Relaxed structures from a DFT study of interstitial Ni in SiC (F-43m)

They can include metastable forms and reference structures, such as a clean host or a free molecule. Learned potentials proposed many of the starting structures, and made any amorphous part.

A periodic cell (C36NiSi36, charge +2, atomic moments summing to 1.5 μB), relaxed in r2SCAN:
73
Lattice="0 -4.3567 8.7134 8.7134 0 4.3567 -4.3567 8.7134 0" pbc="T T T"
C 1.097 1.086 1.083
C -1.091 3.264 1.09
Si 2.182 0.011 2.191
Si 0.011 2.174 2.167
Si -2.17 4.359 2.176
Si 0.018 6.536 2.191
C -1.077 1.075 3.243
C 1.092 -1.083 3.263
C 3.273 1.091 3.267
C 1.095 3.258 3.254
C -1.089 5.446 3.264
C 3.247 5.434 3.279
C 1.096 7.626 3.271
Si 2.195 2.181 4.343
Si 0.033 4.364 4.326
Si -2.171 6.547 4.345
Si 0.007 -0.003 4.35
Si 4.36 0 4.353
Si 8.682 0.007 4.386
Si 6.537 2.166 4.367
Si 4.356 4.356 4.359
Si 2.168 6.538 4.364
C 3.274 -1.092 5.44
C 1.112 1.08 5.427
C 5.444 1.087 5.446
C -1.055 3.296 5.412
C 3.265 3.272 5.438
C 1.089 5.443 5.447
C -3.277 5.467 5.426
C 5.434 5.444 5.458
C 3.259 7.615 5.451
Si 0 -2.182 6.541
Si 2.19 -0.015 6.528
Si 6.527 -0.011 6.523
Ni -2.189 2.163 6.53
Si 4.346 2.175 6.515
Si 2.194 4.368 6.529
Si -2.178 4.477 6.534
Si 0.009 6.539 6.523
Si 4.351 6.542 6.547
Si 0.134 2.164 6.551
C 1.093 -1.091 7.619
C 5.449 -1.09 7.621
C 3.265 1.091 7.617
C 1.113 3.289 7.632
C 5.428 3.285 7.597
C -1.071 5.467 7.636
C 3.269 5.451 7.621
C -1.034 1.076 7.666
C -3.292 3.305 7.657
Si 6.514 2.163 8.574
Si 2.176 -2.178 8.718
Si 6.53 -2.189 8.703
Si 0.025 -0.028 8.737
Si 4.33 -0.03 8.683
Si 2.18 2.173 8.71
Si 0.01 4.364 8.718
Si 4.351 4.364 8.705
Si -2.155 2.174 8.844
C 5.394 1.072 9.748
C 5.446 -3.261 9.802
C 3.267 -1.091 9.802
C 7.634 -1.102 9.788
C 1.092 1.091 9.802
C -1.07 3.288 9.827
C 3.246 3.29 9.789
Si 4.349 -2.189 10.887
Si 6.535 -0.12 10.891
Si 2.174 -0.013 10.885
Si 4.221 2.165 10.871
Si 2.164 4.368 10.895
C 7.624 -3.27 11.979
C 5.436 -1.104 11.992

A periodic cell (C36NiSi36, charge +4), relaxed in r2SCAN:
73
Lattice="0 -4.3567 8.7134 8.7134 0 4.3567 -4.3567 8.7134 0" pbc="T T T"
C 1.097 1.08 1.067
C -1.098 3.259 1.065
Si 0.019 2.161 2.142
Si 2.174 -0.007 2.177
Si -2.174 4.347 2.152
Si 0.015 6.521 2.174
C 1.086 -1.097 3.247
C -1.075 1.067 3.221
C 1.092 3.244 3.24
C -1.1 5.434 3.249
C 3.27 1.075 3.252
C 3.245 5.422 3.266
C 1.093 7.61 3.258
Si 0.006 -0.024 4.332
Si 4.355 -0.021 4.336
Si 6.538 2.143 4.347
Si 2.197 2.161 4.326
Si 4.344 4.337 4.346
Si 0.034 4.354 4.294
Si -2.178 6.529 4.333
Si 2.167 6.517 4.348
Si 4.34 8.699 4.362
C 3.272 -1.107 5.427
C 1.108 1.059 5.413
C 5.444 1.075 5.428
C -1.079 3.319 5.42
C 3.26 3.255 5.425
C 1.081 5.422 5.442
C -3.28 5.452 5.418
C 3.261 7.606 5.433
C 5.414 5.43 5.452
Si 0.004 -2.205 6.528
Si 2.194 -0.037 6.513
Si 6.525 -0.031 6.497
Ni -2.086 2.052 6.454
Si 0.153 2.183 6.488
Si 4.344 2.154 6.494
Si 2.192 4.345 6.516
Si -2.178 4.449 6.521
Si 0 6.517 6.508
Si 4.341 6.523 6.538
C 1.098 -1.107 7.602
C 5.456 -1.103 7.605
C 3.264 1.083 7.597
C -3.284 3.272 7.62
C 1.103 3.265 7.629
C 5.426 3.27 7.583
C 3.263 5.431 7.612
C -1.074 5.453 7.629
C -1.09 1.06 7.711
Si 6.53 2.155 8.542
Si 2.182 -2.196 8.702
Si 6.524 -2.217 8.687
Si 0.052 -0.046 8.716
Si 4.325 -0.048 8.652
Si 2.188 2.153 8.703
Si -0.003 4.341 8.705
Si 4.35 4.346 8.7
Si -2.18 2.164 8.828
C 5.377 1.082 9.748
C 5.444 -3.281 9.789
C 3.275 -1.095 9.788
C 7.636 -1.119 9.768
C 1.094 1.083 9.794
C -1.083 3.273 9.817
C 3.249 3.274 9.778
Si 4.341 -2.216 10.866
Si 6.526 -0.166 10.861
Si 2.18 -0.028 10.874
Si 4.239 2.164 10.882
Si 2.166 4.348 10.883
C 7.624 -3.281 11.963
C 5.428 -1.121 11.979

A periodic cell (C36NiSi36, charge +4, atomic moments summing to 2.8 μB), relaxed in r2SCAN:
73
Lattice="0 -4.3567 8.7134 8.7134 0 4.3567 -4.3567 8.7134 0" pbc="T T T"
C 1.103 1.07 1.065
C -1.094 3.246 1.072
Si 2.18 -0.009 2.18
Si 0.011 2.157 2.151
Si -2.172 4.337 2.164
Si 0.022 6.519 2.179
C 1.09 -1.104 3.247
C -1.074 1.059 3.223
C 1.093 3.243 3.245
C -1.095 5.432 3.247
C 3.271 1.07 3.252
C 3.247 5.416 3.267
C 1.095 7.611 3.254
Si 0.008 -0.023 4.325
Si 4.36 -0.021 4.34
Si 2.199 2.163 4.327
Si 4.345 4.331 4.348
Si 0.032 4.362 4.3
Si -2.169 6.532 4.328
Si 2.165 6.522 4.347
Si 8.674 0.017 4.366
Si 6.532 2.149 4.354
C 3.269 -1.107 5.425
C 1.111 1.06 5.41
C 5.442 1.071 5.428
C -1.078 3.277 5.394
C 3.26 3.253 5.426
C -3.28 5.448 5.412
C 1.084 5.427 5.433
C 5.427 5.415 5.448
C 3.271 7.602 5.425
Si -0.002 -2.196 6.528
Si 2.191 -0.035 6.515
Si 6.527 -0.025 6.502
Si 0.159 2.182 6.5
Si 4.343 2.155 6.499
Si 2.192 4.351 6.511
Si -2.164 4.479 6.506
Si 0.008 6.526 6.507
Si 4.347 6.524 6.534
Ni -2.15 2.134 6.567
C 1.093 -1.107 7.601
C 5.45 -1.104 7.6
C -1.045 1.038 7.638
C 3.261 1.078 7.599
C -3.296 3.272 7.633
C 1.108 3.274 7.622
C 5.427 3.262 7.582
C -1.074 5.45 7.621
C 3.266 5.433 7.607
Si 6.525 2.151 8.549
Si 2.178 -2.192 8.704
Si 6.524 -2.211 8.681
Si 0.041 -0.053 8.737
Si 4.324 -0.046 8.655
Si 2.182 2.153 8.696
Si 0.008 4.347 8.708
Si 4.349 4.343 8.686
Si -2.195 2.183 8.865
C 5.417 1.061 9.742
C 5.445 -3.279 9.783
C 3.272 -1.103 9.786
C 7.638 -1.121 9.763
C 1.094 1.079 9.79
C -1.069 3.268 9.813
C 3.249 3.271 9.772
Si 4.343 -2.215 10.87
Si 6.509 -0.17 10.853
Si 2.175 -0.031 10.87
Si 4.212 2.152 10.868
Si 2.163 4.35 10.882
C 7.619 -3.276 11.957
C 5.428 -1.126 11.976

A periodic cell (C36NiSi36), relaxed in r2SCAN:
73
Lattice="0 -4.3567 8.7134 8.7134 0 4.3567 -4.3567 8.7134 0" pbc="T T T"
C 1.09 1.095 1.094
C -1.085 3.26 1.098
Si 2.178 0.009 2.18
Si 0.01 2.178 2.18
Si -2.172 4.358 2.176
Si 0.016 6.539 2.176
C -1.079 1.073 3.249
C 1.089 -1.086 3.259
C 3.271 1.087 3.266
C 1.096 3.265 3.259
C 3.253 5.435 3.279
C -1.082 5.454 3.253
C 1.096 7.628 3.267
Si 2.184 2.18 4.346
Si 0.02 4.373 4.336
Si -2.173 6.541 4.34
Si 0 -0.002 4.352
Si 4.359 0 4.354
Si 8.698 0.019 4.373
Si 6.533 2.178 4.368
Si 4.357 4.359 4.356
Si 2.18 6.542 4.362
C 3.273 -1.098 5.438
C 1.106 1.072 5.427
C 5.442 1.085 5.45
C -1.032 3.316 5.389
C 3.264 3.267 5.439
C -3.275 5.461 5.427
C 1.098 5.452 5.439
C 3.261 7.625 5.449
C 5.434 5.437 5.458
Si 0.001 -2.179 6.537
Si 2.181 -0.015 6.528
Si 6.529 -0.009 6.533
Ni -2.181 2.178 6.532
Si 0.086 2.177 6.529
Si 4.345 2.175 6.527
Si -2.174 4.441 6.532
Si 2.185 4.365 6.527
Si 0.009 6.533 6.526
Si 4.35 6.54 6.537
C 1.097 -1.102 7.625
C 5.442 -1.097 7.617
C 3.257 1.082 7.611
C 1.106 3.279 7.63
C 5.431 3.277 7.606
C 3.268 5.445 7.621
C -1.072 5.459 7.632
C -1.032 1.035 7.673
C -3.318 3.321 7.677
Si 6.534 2.176 8.626
Si 2.181 -2.183 8.718
Si 6.531 -2.184 8.703
Si 0.019 -0.017 8.728
Si 4.341 -0.017 8.695
Si 2.181 2.173 8.709
Si 0.005 4.359 8.71
Si 4.357 4.359 8.71
Si -2.176 2.182 8.796
C 5.391 1.036 9.748
C 5.444 -3.263 9.8
C 3.265 -1.097 9.799
C 7.635 -1.107 9.785
C 1.103 1.086 9.807
C -1.072 3.283 9.816
C 3.253 3.283 9.791
Si 4.35 -2.183 10.887
Si 6.535 -0.086 10.891
Si 2.183 -0.009 10.89
Si 4.273 2.181 10.891
Si 2.175 4.371 10.893
C 7.616 -3.256 11.984
C 5.431 -1.106 11.994

A periodic cell (C36NiSi36, charge +1, atomic moments summing to 0.8 μB), relaxed in r2SCAN:
73
Lattice="0 -4.3567 8.7134 8.7134 0 4.3567 -4.3567 8.7134 0" pbc="T T T"
C 1.092 1.094 1.091
C -1.088 3.26 1.097
Si 2.178 0.009 2.182
Si 0.009 2.177 2.178
Si 2.176 4.347 2.175
Si -2.172 4.359 2.175
Si 0.014 6.538 2.18
C 1.09 -1.084 3.259
C -1.077 1.076 3.25
C 3.27 1.089 3.267
C 1.093 3.267 3.26
C 3.25 5.439 3.278
C -1.086 5.454 3.254
C 1.095 7.629 3.267
Si 2.187 2.181 4.345
Si 0.018 4.372 4.337
Si -2.174 6.544 4.341
Si 0.004 -0.003 4.352
Si 4.358 -0.001 4.355
Si 8.696 0.016 4.371
Si 6.534 2.171 4.369
Si 4.354 4.357 4.356
Si 2.175 6.543 4.362
C 3.272 -1.095 5.44
C 1.109 1.076 5.428
C 5.443 1.086 5.449
C -1.047 3.328 5.419
C 3.265 3.269 5.44
C -3.276 5.466 5.425
C 1.096 5.451 5.442
C 3.263 7.626 5.447
C 5.432 5.439 5.457
Si 0.002 -2.182 6.537
Si 2.185 -0.016 6.53
Si 6.53 -0.009 6.529
Ni -2.191 2.14 6.53
Si 0.1 2.169 6.537
Si 4.348 2.174 6.524
Si 2.188 4.366 6.527
Si -2.174 4.46 6.531
Si 0.01 6.535 6.524
Si 4.35 6.541 6.538
C 1.099 -1.101 7.622
C 5.449 -1.095 7.617
C 3.264 1.086 7.617
C 1.11 3.283 7.629
C 5.435 3.281 7.604
C 3.27 5.446 7.62
C -1.069 5.466 7.635
C -1.026 1.055 7.676
C -3.29 3.337 7.66
Si 6.525 2.166 8.615
Si 2.181 -2.184 8.719
Si 6.532 -2.19 8.701
Si 0.02 -0.032 8.728
Si 4.337 -0.033 8.691
Si 2.181 2.173 8.71
Si 0.005 4.359 8.711
Si 4.358 4.362 8.708
Si -2.169 2.173 8.808
C 5.388 1.046 9.744
C 5.445 -3.263 9.8
C 3.263 -1.094 9.804
C 7.634 -1.103 9.788
C 1.095 1.089 9.802
C -1.074 3.286 9.818
C 3.252 3.287 9.793
Si 4.348 -2.189 10.887
Si 6.53 -0.105 10.886
Si 4.259 2.169 10.879
Si 2.171 4.369 10.894
C 7.617 -3.257 11.981
C 5.433 -1.104 11.992

A periodic cell (C36NiSi36, charge +3, atomic moments summing to 2.2 μB), relaxed in r2SCAN:
73
Lattice="0 -4.3567 8.7134 8.7134 0 4.3567 -4.3567 8.7134 0" pbc="T T T"
C 1.099 1.089 1.078
C -1.092 3.265 1.088
Si 2.178 0.011 2.192
Si 0.012 2.172 2.166
Si 2.172 4.348 2.178
Si -2.172 4.355 2.178
Si 0.017 6.54 2.192
C -1.075 1.074 3.242
C 1.089 -1.084 3.26
C 3.269 1.089 3.265
C 1.085 3.262 3.265
C 3.248 5.435 3.281
C -1.094 5.452 3.26
C 1.094 7.628 3.271
Si 0.008 -0.008 4.347
Si 2.198 2.181 4.341
Si 0.024 4.386 4.323
Si -2.172 6.551 4.344
Si 4.357 0 4.353
Si 8.681 0.021 4.379
Si 6.534 2.163 4.368
Si 4.351 4.35 4.359
Si 2.167 6.538 4.362
C 3.275 -1.092 5.439
C 1.116 1.074 5.427
C 5.446 1.084 5.445
C -1.067 3.294 5.416
C 3.265 3.269 5.438
C -3.274 5.467 5.426
C 3.269 7.617 5.442
C 1.086 5.444 5.452
C 5.43 5.435 5.463
Si 0.002 -2.18 6.538
Si 4.366 -2.169 6.525
Si 2.197 -0.017 6.528
Si 6.529 -0.012 6.519
Si 0.156 2.196 6.513
Si 4.346 2.172 6.514
Si 2.196 4.366 6.527
Si -2.179 4.494 6.539
Ni -2.14 2.149 6.552
Si 4.347 6.539 6.551
C 1.094 -1.087 7.616
C 5.453 -1.087 7.622
C 3.265 1.094 7.617
C -3.283 3.298 7.641
C 1.109 3.286 7.635
C 5.429 3.277 7.601
C 3.269 5.445 7.623
C -1.071 5.471 7.635
C -1.063 1.047 7.659
Si 6.526 2.165 8.569
Si 2.181 -2.172 8.719
Si 6.528 -2.197 8.7
Si 0.037 -0.029 8.748
Si 4.327 -0.029 8.678
Si 2.183 2.173 8.712
Si 0.006 4.364 8.717
Si 4.354 4.36 8.708
Si -2.19 2.198 8.863
C 5.443 -3.265 9.799
C 3.268 -1.083 9.807
C 7.635 -1.108 9.78
C 1.093 1.097 9.807
C 5.408 1.075 9.768
C -1.073 3.286 9.824
C 3.25 3.287 9.793
Si 4.344 -2.195 10.884
Si 6.524 -0.15 10.881
Si 4.222 2.173 10.885
Si 2.163 4.367 10.894
C 7.624 -3.264 11.973
C 5.429 -1.114 11.993

A periodic cell (C72NiSi72, charge +2, atomic moments summing to 1.5 μB), relaxed in r2SCAN:
145
Lattice="-8.7134 -6.535 6.535 -8.7134 -6.535 -6.535 8.7134 -6.535 6.535" pbc="T T T"
C -9.814 -7.629 -5.434
Si -8.724 -8.71 -4.339
Si -6.537 -6.521 -4.337
C -9.805 -9.804 -3.263
C -5.447 -9.803 -3.266
C -7.624 -7.623 -3.265
C -5.444 -5.44 -3.262
Si -13.059 -10.876 -2.184
Si -10.893 -8.713 -2.18
Si -6.535 -8.712 -2.178
Si -8.711 -6.533 -2.178
Si -4.357 -6.533 -2.177
C -14.14 -11.956 -1.075
C -9.799 -11.976 -1.087
C -11.978 -9.797 -1.088
C -7.624 -9.802 -1.091
C -3.265 -9.805 -1.095
C -9.807 -7.621 -1.096
C -5.446 -7.623 -1.091
C -3.269 -5.447 -1.089
Si -13.061 -13.06 0.009
Si -0.035 -13.055 0.036
Si -10.896 -10.894 -0.006
Si -6.539 -10.905 -0.018
Si -2.182 -10.886 0.002
Si -8.725 -8.715 -0.019
Si -4.346 -8.71 -0.017
Si -6.532 -6.52 -0.018
Si -2.171 -6.531 -0.005
Si -0.004 -4.359 0.007
Si -4.356 -4.349 -0.007
Si -2.195 -2.174 0.01
C -9.799 -14.159 1.094
C -14.142 -14.141 1.117
C -11.977 -11.977 1.094
C -7.623 -11.985 1.085
C -3.267 -11.981 1.087
C 1.091 -11.981 1.092
C -9.806 -9.799 1.086
C -5.431 -9.814 1.065
C -1.085 -9.804 1.085
C -7.639 -7.604 1.062
C -3.258 -7.627 1.079
C 1.088 -7.628 1.094
C -5.446 -5.44 1.081
C -1.087 -5.444 1.089
C -3.271 -3.267 1.091
C 1.079 -3.276 1.108
Si -6.56 -8.731 2.039
Si -8.744 -10.926 2.15
Si -4.328 -6.513 2.144
Si -13.058 -15.251 2.199
Si -10.896 -13.077 2.179
Si -6.537 -13.086 2.166
Si -2.186 -13.068 2.186
Si -13.072 -10.889 2.182
Si -4.351 -10.895 2.171
Si -0.001 -10.886 2.184
Si -10.907 -8.715 2.168
Si -2.162 -8.708 2.167
Si 2.178 -8.714 2.183
Si 0.003 -6.536 2.179
Si -2.174 -4.351 2.174
Si 2.179 -4.368 2.196
C -7.665 -9.823 3.213
C -5.412 -7.589 3.226
C -9.804 -16.333 3.267
C -11.978 -14.158 3.275
C -7.623 -14.159 3.268
C -3.269 -14.162 3.268
C -9.806 -11.986 3.271
C -5.435 -11.995 3.255
C -1.087 -11.984 3.267
C -11.979 -9.8 3.268
C -3.245 -9.813 3.251
C 1.089 -9.802 3.268
C -9.824 -7.606 3.254
C -1.088 -7.623 3.267
C 3.267 -7.627 3.27
C -3.263 -5.441 3.267
C 1.088 -5.449 3.272
Si -8.841 -8.723 4.34
Si -8.722 -17.413 4.361
Si -10.889 -15.248 4.359
Si -6.535 -15.249 4.356
Si -8.721 -13.085 4.355
Si -4.35 -13.085 4.359
Si -6.537 -11.013 4.354
Si -10.907 -10.901 4.353
Si -2.164 -10.902 4.361
Si 2.179 -10.886 4.357
Ni -6.534 -8.709 4.354
Si -4.223 -8.729 4.38
Si 0.003 -8.713 4.356
Si 4.354 -8.713 4.358
Si -2.163 -6.522 4.351
Si 2.177 -6.54 4.356
Si -6.546 -6.403 4.37
Si 0.001 -4.357 4.357
Si 4.354 -4.357 4.356
C -7.623 -16.337 5.446
C -9.802 -14.162 5.448
C -5.447 -14.16 5.446
C -3.267 -11.984 5.444
C 1.088 -11.974 5.441
C -1.091 -9.801 5.446
C 3.268 -9.8 5.444
C 1.088 -7.625 5.444
C 5.445 -7.622 5.446
C 3.268 -5.45 5.441
C -7.633 -11.995 5.459
C -9.819 -9.811 5.459
C -5.395 -9.822 5.49
C -7.647 -7.579 5.485
C -3.242 -7.604 5.46
Si -6.538 -17.412 6.548
Si -8.71 -15.249 6.536
Si -4.36 -15.249 6.535
Si -6.533 -13.087 6.548
Si -2.176 -13.075 6.537
Si 0.003 -10.888 6.533
Si -2.163 -8.716 6.547
Si 2.178 -8.712 6.529
Si -0.002 -6.542 6.528
Si 4.354 -6.536 6.533
Si -4.336 -10.927 6.571
Si -6.521 -8.715 6.67
C -5.445 -16.334 7.629
C -3.272 -14.158 7.621
C -5.449 -11.989 7.634
C -1.092 -11.977 7.62
C -3.266 -9.8 7.629
C 1.089 -9.797 7.619
C 3.268 -7.626 7.62
Si -4.358 -13.079 8.722
Si -0.006 -13.06 8.704
Si -2.174 -10.894 8.72
Si 2.183 -10.875 8.698
Si 0.004 -8.714 8.713
Si 4.354 -8.713 8.711
C -3.271 -11.977 9.801
C 1.078 -11.956 9.784
C 3.268 -9.8 9.801
Si -2.194 -13.059 10.896
C -1.09 -11.98 11.98

A periodic cell (C72NiSi72), relaxed in r2SCAN:
145
Lattice="-8.7134 -6.535 6.535 -8.7134 -6.535 -6.535 8.7134 -6.535 6.535" pbc="T T T"
C -9.811 -7.62 -5.436
Si -8.721 -8.709 -4.349
Si -6.538 -6.524 -4.349
C -9.802 -9.801 -3.264
C -7.623 -7.622 -3.267
C -5.446 -5.44 -3.264
Si -13.063 -10.884 -2.183
Si -10.892 -8.713 -2.179
Si -6.535 -8.713 -2.179
Si -8.713 -6.534 -2.179
Si -4.359 -6.534 -2.18
C -14.148 -11.961 -1.077
C -11.982 -9.799 -1.091
C -7.623 -9.804 -1.09
C -3.268 -9.8 -1.093
C -9.803 -7.625 -1.093
C -5.448 -7.622 -1.091
C -3.27 -5.447 -1.091
Si -13.069 -13.067 0.002
Si -0.018 -13.05 0.019
Si -10.896 -10.892 -0.006
Si -6.537 -10.903 -0.008
Si -2.183 -10.886 0
Si -8.721 -8.717 -0.008
Si -4.35 -8.709 -0.009
Si 0 -8.712 0
Si -6.534 -6.524 -0.009
Si -2.174 -6.534 -0.006
Si -4.355 -4.351 -0.006
Si -0.001 -4.359 0.002
Si -2.183 -2.175 0.009
C -14.149 -14.147 1.108
C -11.982 -11.98 1.089
C -7.627 -11.992 1.078
C -3.268 -11.981 1.088
C 1.086 -11.969 1.1
C -9.812 -9.806 1.078
C -5.434 -9.815 1.07
C -1.088 -9.8 1.087
C -7.635 -7.612 1.07
C -3.26 -7.62 1.078
C 1.088 -7.627 1.094
C -5.443 -5.435 1.077
C -1.089 -5.446 1.089
C -3.268 -3.266 1.09
C 1.078 -3.279 1.108
Si -6.535 -8.713 2.095
Si -13.063 -15.252 2.186
Si -10.896 -13.075 2.177
Si -6.537 -13.078 2.167
Si -2.183 -13.07 2.183
Si -13.07 -10.89 2.179
Si -8.732 -10.912 2.158
Si -4.356 -10.894 2.176
Si -0.003 -10.886 2.183
Si -10.897 -8.717 2.168
Si -2.174 -8.71 2.169
Si 2.178 -8.712 2.183
Si -4.34 -6.516 2.158
Si -0.001 -6.535 2.18
Si -2.174 -4.352 2.177
Si 2.18 -4.367 2.186
C -7.68 -9.86 3.208
C -5.389 -7.568 3.21
C -9.802 -16.334 3.268
C -11.982 -14.16 3.27
C -7.623 -14.16 3.265
C -3.268 -14.163 3.269
C -9.812 -11.991 3.263
C -5.435 -12 3.255
C -1.089 -11.982 3.269
C -11.979 -9.802 3.267
C -3.251 -9.814 3.255
C 1.087 -9.799 3.269
C -9.82 -7.612 3.255
C -1.092 -7.624 3.267
C 3.269 -7.626 3.27
C 1.089 -5.451 3.271
C -3.259 -5.436 3.263
C 3.266 -3.268 3.268
Si -8.721 -17.418 4.36
Si -10.892 -15.248 4.356
Si -6.535 -15.248 4.356
Si -8.721 -13.078 4.352
Si -4.35 -13.078 4.36
Si -6.535 -10.974 4.356
Si -10.897 -10.901 4.353
Si -2.174 -10.901 4.36
Si 2.178 -10.886 4.356
Si -8.795 -8.714 4.356
Ni -6.538 -8.713 4.356
Si -4.276 -8.713 4.356
Si -0.003 -8.713 4.356
Si 4.359 -8.713 4.356
Si -6.535 -6.452 4.357
Si -2.173 -6.526 4.353
Si 2.178 -6.54 4.356
Si 0.001 -4.357 4.356
Si 4.356 -4.357 4.357
C -9.811 -18.505 5.449
C -7.624 -16.336 5.447
C -9.803 -14.162 5.444
C -5.448 -14.16 5.447
C -3.26 -11.991 5.449
C 1.088 -11.975 5.441
C -1.092 -9.803 5.445
C 3.27 -9.799 5.442
C 1.087 -7.628 5.442
C 5.449 -7.624 5.445
C 3.268 -5.451 5.441
C -1.088 -5.444 5.444
C -7.636 -11.999 5.457
C -5.39 -9.858 5.503
C -9.82 -9.815 5.458
C -7.681 -7.567 5.505
C -3.25 -7.612 5.458
Si -6.538 -17.418 6.545
Si -4.358 -15.248 6.535
Si -6.533 -13.077 6.545
Si -2.174 -13.075 6.536
Si -0.001 -10.89 6.533
Si -2.173 -8.717 6.544
Si 2.178 -8.714 6.529
Si -0.002 -6.541 6.529
Si 4.358 -6.536 6.533
Si -4.34 -10.911 6.554
Si -6.536 -8.713 6.617
C -5.446 -16.333 7.629
C -3.269 -14.161 7.622
C -5.443 -11.992 7.635
C -1.088 -11.98 7.623
C -3.259 -9.806 7.634
C 1.089 -9.799 7.618
C -1.088 -7.626 7.625
C 3.268 -7.628 7.618
Si -4.355 -13.075 8.718
Si -0.001 -13.068 8.711
Si -2.174 -10.892 8.718
Si 2.18 -10.884 8.702
Si 0.001 -8.713 8.712
Si 4.356 -8.714 8.713
C -3.269 -11.979 9.804
C 1.078 -11.962 9.79
C 3.266 -9.802 9.8
Si -2.183 -13.06 10.895

A periodic cell (C72NiSi72, charge +1, atomic moments summing to 0.8 μB), relaxed in r2SCAN:
145
Lattice="-8.7134 -6.535 6.535 -8.7134 -6.535 -6.535 8.7134 -6.535 6.535" pbc="T T T"
C -9.809 -7.617 -5.437
Si -8.725 -8.706 -4.343
Si -6.541 -6.519 -4.342
C -9.804 -9.801 -3.264
C -5.447 -9.804 -3.265
C -7.625 -7.621 -3.264
C -5.448 -5.438 -3.263
Si -13.06 -10.878 -2.183
Si -4.358 -10.891 -2.175
Si -10.891 -8.713 -2.177
Si -6.536 -8.712 -2.179
Si -4.359 -6.531 -2.182
C -14.146 -11.95 -1.074
C -11.978 -9.798 -1.088
C -7.623 -9.804 -1.091
C -3.268 -9.799 -1.092
C -9.802 -7.625 -1.091
C -5.447 -7.621 -1.093
C -3.27 -5.445 -1.092
Si -13.069 -13.064 0.002
Si -4.358 -13.069 0.002
Si -0.02 -13.044 0.022
Si -10.895 -10.896 -0.008
Si -6.538 -10.903 -0.014
Si -2.185 -10.883 0.004
Si -8.721 -8.718 -0.014
Si -4.348 -8.704 -0.014
Si 0 -8.71 0.001
Si -6.531 -6.519 -0.015
Si -2.175 -6.53 -0.007
Si -0.002 -4.357 0.006
Si -4.355 -4.347 -0.008
Si -2.189 -2.169 0.013
C -14.148 -14.141 1.117
C -11.981 -11.979 1.09
C -7.624 -11.994 1.077
C -3.27 -11.978 1.091
C 1.087 -11.968 1.099
C -9.805 -9.806 1.085
C -5.433 -9.811 1.068
C -1.088 -9.798 1.087
C -7.634 -7.607 1.066
C -3.263 -7.618 1.079
C 1.088 -7.628 1.095
C -5.445 -5.433 1.077
C -1.089 -5.444 1.087
C -3.271 -3.264 1.091
C 1.075 -3.279 1.114
Si -8.736 -10.931 2.148
Si -6.547 -8.722 2.068
Si -13.063 -15.253 2.191
Si -4.358 -15.246 2.178
Si -10.899 -13.079 2.174
Si -6.539 -13.088 2.165
Si -2.184 -13.066 2.186
Si -13.073 -10.89 2.18
Si -4.354 -10.892 2.175
Si -0.005 -10.883 2.186
Si -10.902 -8.719 2.17
Si -2.17 -8.705 2.166
Si 2.178 -8.712 2.186
Si -4.343 -6.511 2.152
Si 0.001 -6.533 2.178
Si 2.182 -4.369 2.192
Si -2.175 -4.349 2.174
C -7.679 -9.847 3.206
C -5.411 -7.557 3.245
C -9.807 -16.333 3.267
C -11.982 -14.159 3.271
C -7.625 -14.163 3.265
C -3.267 -14.163 3.269
C -9.809 -11.991 3.264
C -5.433 -12.003 3.257
C -1.089 -11.981 3.271
C -11.981 -9.803 3.267
C -3.249 -9.812 3.254
C 1.087 -9.798 3.27
C -9.824 -7.608 3.258
C -1.089 -7.621 3.264
C 3.269 -7.627 3.272
C 1.09 -5.451 3.271
C -3.263 -5.438 3.263
Si -6.543 -11.011 4.349
Si -8.82 -8.727 4.342
Si -2.169 -6.523 4.349
Si -8.725 -17.412 4.361
Si -10.894 -15.247 4.356
Si -6.535 -15.249 4.357
Si -8.724 -13.087 4.35
Si -4.345 -13.088 4.365
Si 0 -13.067 4.359
Si -10.902 -10.901 4.351
Si -2.172 -10.902 4.363
Si 2.177 -10.884 4.357
Ni -6.553 -8.762 4.352
Si -4.254 -8.716 4.359
Si -0.003 -8.713 4.355
Si 4.357 -8.712 4.358
Si 2.178 -6.541 4.357
Si -6.535 -6.418 4.355
Si 0.002 -4.356 4.353
C -7.625 -16.334 5.447
C -9.805 -14.162 5.445
C -5.447 -14.164 5.449
C 1.089 -11.974 5.441
C -1.091 -9.803 5.447
C 3.268 -9.798 5.442
C 1.087 -7.628 5.441
C 5.445 -7.621 5.448
C 3.267 -5.45 5.443
C -1.085 -5.443 5.443
C -9.811 -18.504 5.451
C -7.635 -12.003 5.459
C -3.26 -11.994 5.451
C -9.822 -9.811 5.46
C -5.389 -9.829 5.508
C -7.641 -7.553 5.489
C -3.244 -7.608 5.457
Si -6.539 -17.411 6.548
Si -4.357 -15.251 6.538
Si -6.53 -13.087 6.55
Si -2.172 -13.079 6.539
Si 0 -10.891 6.534
Si -2.171 -8.719 6.543
Si 2.177 -8.714 6.528
Si -0.003 -6.545 6.524
Si -4.339 -10.93 6.558
Si -6.53 -8.719 6.649
C -5.447 -16.331 7.631
C -3.269 -14.162 7.624
C -5.445 -11.995 7.636
C -1.089 -11.981 7.625
C -3.267 -9.806 7.628
C 1.088 -9.798 7.617
C -1.088 -7.626 7.625
C 3.267 -7.628 7.619
Si -4.354 -13.079 8.724
Si -0.002 -13.063 8.711
Si -2.177 -10.897 8.719
Si 2.18 -10.877 8.699
Si -0.001 -8.717 8.711
C -3.272 -11.978 9.806
C 1.074 -11.952 9.788
C 3.266 -9.8 9.801
Si -2.189 -13.057 10.9
